Relaxed structures: GeGaSbTe4

Biaxial strain was applied to a sheet of GeGaSbTe4 in its plane. Positive strain is tensile. Only the atoms relaxed in the strained cells.

A sheet of GeGaSbTe4, +1.2% biaxial strain in its plane, relaxed in PBE (VASP):
7
Lattice="4.252 0 0 -2.126 3.6823 0 0 0 23.5167" pbc="T T F"
Te 0 0 6.569
Sb 0 2.455 8.298
Te 2.126 1.227 10.324
Ge 0 0 12.058
Te 0 2.455 13.713
Ga 2.126 1.227 15.655
Te 0 0 16.971

A sheet of GeGaSbTe4, +2.4% biaxial strain in its plane, relaxed in PBE (VASP):
7
Lattice="4.3024 0 0 -2.1512 3.726 0 0 0 23.5167" pbc="T T F"
Te 0 0 6.63
Sb 0 2.484 8.336
Te 2.151 1.242 10.339
Ge 0 0 12.055
Te 0 2.484 13.687
Ga 2.151 1.242 15.623
Te 0 0 16.917

A sheet of GeGaSbTe4, +3.6% biaxial strain in its plane, relaxed in PBE (VASP):
7
Lattice="4.3528 0 0 -2.1764 3.7697 0 0 0 23.5167" pbc="T T F"
Te 0 0 6.695
Sb 0 2.513 8.377
Te 2.176 1.257 10.357
Ge 0 0 12.051
Te 0 2.513 13.661
Ga 2.176 1.257 15.587
Te 0 0 16.859
